Relaxed structures: CuHgSI

Films of CuHgSI with (010) faces were cut to different thicknesses. Each has the bulk's composition, and bare surfaces. The in-plane lattice was held at the bulk's, and all atoms relaxed.

CuHgSI (Pna21), relaxed in r2SCAN:
{"group": "Pna2_1", "cell": {"a": 7.133, "b": 8.476, "c": 7.019}, "sites": [["Cu", "4a", 0.079, 0.142, 0.9986], ["Hg", "4a", 0.0272, 0.538, 0.1189], ["I", "4a", 0.0843, 0.1223, 0.3836], ["S", "4a", 0.1146, 0.6584, 0.4161]]}

CuHgSI (Pna21), relaxed in PBEsol:
{"group": "Pna2_1", "cell": {"a": 7.072, "b": 8.322, "c": 6.918}, "sites": [["Cu", "4a", 0.0823, 0.1448, 0.0054], ["Hg", "4a", 0.0375, 0.5553, 0.103], ["I", "4a", 0.0814, 0.1219, 0.388], ["S", "4a", 0.1134, 0.6573, 0.4207]]}

The (010) surface of CuHgSI (Pna21), 4.2 Å film, relaxed in r2SCAN:
8
Lattice="7.0201 0 0 0 7.1325 0 0 0 16.2408" pbc="T T F"
I 4.578 6.942 6.622
S 0.479 4.289 6.937
Cu 0.059 6.112 8.047
Hg 2.487 0.395 8.107
Hg 2.487 3.962 8.134
Cu 0.059 2.545 8.194
S 0.479 0.723 9.303
I 4.578 3.376 9.618

The (010) surface of CuHgSI (Pna21), 4.2 Å film, relaxed in PBEsol:
8
Lattice="6.9184 0 0 0 7.072 0 0 0 16.2408" pbc="T T F"
I 4.517 6.551 6.739
S 0.494 4.397 6.963
Cu 6.894 6.245 7.987
Hg 2.507 3.932 8.069
Hg 2.507 0.396 8.172
Cu 6.894 2.709 8.254
S 0.494 0.861 9.278
I 4.517 3.015 9.502

The (010) surface of CuHgSI (Pna21), 8.3 Å film, relaxed in r2SCAN:
16
Lattice="7.0201 0 0 0 7.1325 0 0 0 20.4024" pbc="T T F"
S 0.457 4.072 6.944
I 4.533 6.806 6.856
Hg 2.645 4.914 7.111
Cu 7.009 6.072 7.713
S 0.589 0.773 8.814
Cu 7.008 3.007 8.832
I 4.328 3.075 9.232
Hg 2.676 0.364 9.956
Hg 6.187 6.769 10.446
I 0.818 4.057 11.171
Cu 3.498 4.125 11.57
S 4.099 6.36 11.589
Cu 3.498 1.061 12.69
Hg 6.155 2.218 13.291
I 1.023 0.326 13.547
S 3.967 3.06 13.458

The (010) surface of CuHgSI (Pna21), 8.3 Å film, relaxed in PBEsol:
16
Lattice="6.9184 0 0 0 7.072 0 0 0 20.4024" pbc="T T F"
S 0.392 4.022 6.979
I 4.435 6.761 7.043
Hg 2.576 4.836 7.227
Cu 6.884 6.002 7.786
Cu 6.878 2.921 8.839
S 0.588 0.747 8.855
I 4.253 3.099 9.253
Hg 2.815 0.469 9.801
Hg 6.274 6.603 10.602
I 0.794 3.973 11.15
S 4.047 6.324 11.547
Cu 3.418 4.151 11.563
Cu 3.425 1.07 12.616
Hg 6.035 2.236 13.176
I 0.976 0.311 13.359
S 3.852 3.05 13.424

The (010) surface of CuHgSI (Pna21), 12.5 Å film, relaxed in r2SCAN:
24
Lattice="7.0201 0 0 0 7.1325 0 0 0 24.564" pbc="T T F"
I 4.554 6.742 6.764
S 0.454 4.043 6.945
Hg 2.636 4.899 7.045
Cu 7.004 6.044 7.709
S 0.596 0.738 8.804
Cu 7.008 2.967 8.825
I 4.321 2.948 9.124
Hg 2.668 0.234 9.913
Hg 6.221 6.819 10.511
I 0.805 4.019 11.174
Cu 3.506 4.101 11.353
S 4.094 6.282 11.518
S 4.094 2.715 13.046
Cu 3.506 0.534 13.211
I 0.805 0.453 13.39
Hg 6.221 3.253 14.053
Hg 2.668 3.8 14.651
I 4.321 6.514 15.44
Cu 7.008 6.534 15.739
S 0.596 4.304 15.76
Cu 7.004 2.478 16.855
Hg 2.636 1.333 17.519
S 0.454 0.476 17.619
I 4.554 3.175 17.8

The (010) surface of CuHgSI (Pna21), 12.5 Å film, relaxed in PBEsol:
24
Lattice="6.9184 0 0 0 7.072 0 0 0 24.564" pbc="T T F"
S 0.379 3.997 7.021
I 4.442 6.703 6.984
Hg 2.563 4.816 7.198
Cu 6.863 5.979 7.818
S 0.576 0.722 8.876
Cu 6.863 2.896 8.879
I 4.232 2.97 9.181
Hg 2.774 0.335 9.807
Hg 6.281 6.674 10.693
I 0.788 3.956 11.187
Cu 3.437 4.108 11.405
S 4.032 6.255 11.516
S 4.032 2.719 13.048
Cu 3.437 0.572 13.159
I 0.788 0.42 13.377
Hg 6.281 3.138 13.871
Hg 2.774 3.871 14.757
I 4.232 6.506 15.383
S 0.576 4.258 15.688
Cu 6.863 6.432 15.686
Cu 6.863 2.443 16.747
Hg 2.563 1.28 17.366
S 0.379 0.461 17.543
I 4.442 3.167 17.58

The (010) surface of CuHgSI (Pna21), 12.5 Å film, relaxed in HSE06:
24
Lattice="7.0531 0 0 0 7.2294 0 0 0 24.564" pbc="T T F"
I 4.532 6.764 6.79
S 0.47 4.072 6.887
Hg 2.649 4.899 7
Cu 7.048 6.078 7.684
Cu 0.004 2.975 8.793
S 0.585 0.683 8.851
I 4.305 2.962 9.118
Hg 2.735 0.32 9.853
Hg 6.301 6.946 10.63
I 0.768 4.133 11.166
Cu 3.516 4.226 11.313
S 4.107 6.455 11.488
S 4.107 2.84 13.077
Cu 3.516 0.611 13.251
I 0.768 0.518 13.398
Hg 6.301 3.332 13.934
Hg 2.735 3.935 14.712
I 4.305 6.577 15.446
S 0.585 4.298 15.713
Cu 0.004 6.59 15.771
Cu 7.048 2.463 16.88
Hg 2.649 1.284 17.564
S 0.47 0.457 17.677
I 4.532 3.149 17.774
